Relaxed structures: VNiSi

Shear strain was applied to VNiSi between [001] and [110]. The strain is the decrease of the right angle between them, in hundredths of a radian. Indices refer to the conventional cell of the ordered crystal (F-43m). Only the atoms relaxed in the strained cells.

VNiSi (F-43m), +1.12% shear strain between [001] and [110], spin-polarized, relaxed in PBEsol (VASP):
{"group": "Cm", "cell": {"a": 6.604, "b": 3.833, "c": 3.833, "beta": 124.84}, "sites": [["Ni", "2a", 0, 0, 0.0001], ["Si", "2a", 0.25, 0.5, 0.2515], ["V", "2a", 0.25, 0, 0.7484]]}

VNiSi (F-43m), +2.25% shear strain between [001] and [110], spin-polarized, relaxed in PBEsol (VASP):
{"group": "Cm", "cell": {"a": 6.568, "b": 3.833, "c": 3.833, "beta": 124.4}, "sites": [["Ni", "2a", 0, 0, 0.0002], ["Si", "2a", 0.2499, 0.5, 0.253], ["V", "2a", 0.25, 0, 0.7468]]}

VNiSi (F-43m), +3.38% shear strain between [001] and [110], spin-polarized, relaxed in PBEsol (VASP):
{"group": "Cm", "cell": {"a": 6.533, "b": 3.833, "c": 3.833, "beta": 123.97}, "sites": [["Ni", "2a", 0.0001, 0, 0.0003], ["Si", "2a", 0.2498, 0.5, 0.2545], ["V", "2a", 0.2501, 0, 0.7452]]}
